Cd5Zn3S8 (Cm)

Cd5Zn3S8 was built from Cd5Hg3Te8 (Cm; itself made from CdTe by substitution) by replacing Hg by Zn, then replacing Te by S.

Method
The geometry is from PBE (VASP, 450 eV cutoff) under symmetry constraints. Single-point runs followed with the hybrid HSE06@PBE (GPAW). Values from the machine-learned potential MACE-MPA-0+D3(BJ) follow a separate relaxation.

Computing times, on virtual CPUs of a shared server
Method | k-points | One run
PBE (VASP) | 6×4×6 | not given
LAK (VASP) | 6×4×6 | not given
HSE06@PBE (GPAW) | 4×2×4 | 24 min on 8 CPUs
MACE-MPA-0+D3(BJ) | n/a | under 1 s on 1 CPU
One run is the wall time to compute the 16-atom cell from scratch, at fixed geometry with those k-points, plus any analysis of its bands, orbitals and charges, which differs between methods.

The formation energy's elemental references include the S8 molecule.

Structure
The crystal is monoclinic (Cm). Its primitive cell in fractional coordinates:
a, b, c = 4.046, 7.062, 13.49 Å; α, β, γ = 95.26°, 98.63°, 90°
Cd 0.5054 0.4962 0.0108
Cd 0.6224 0.8805 0.2449
Cd 0.8779 0.6243 0.7559
Cd 0.247 0.7414 0.4939
Cd 0.3736 0.1275 0.7472
S 0.0887 0.0506 0.1774
S 0.6017 0.5163 0.2034
S 0.7183 0.9236 0.4366
S 0.8368 0.2838 0.6737
S 0.974 0.6744 0.9479
S 0.2167 0.3846 0.4333
S 0.3427 0.7789 0.6853
S 0.4705 0.1442 0.941
Zn 0.9996 0.0059 0.9993
Zn 0.7475 0.2493 0.4949
Zn 0.1272 0.3684 0.2545

Stability
At 0 K, MACE-MPA-0+D3(BJ) finds no imaginary vibration in a supercell of 64 atoms.

Properties
Property | PBE | HSE06@PBE | MACE-MPA-0+D3(BJ)
Band gap (eV) | 1.22 | 2.15 | n/a
Formation energy (eV/atom) | −0.680 | n/a | −0.737
Volume per atom (Å³) | 23.72 | n/a | 22.90
Bulk modulus (GPa) | n/a | n/a | 64

In PBE the gap is direct; the valence edge is mainly S p; the conduction edge is mainly S s, Cd s and Zn s.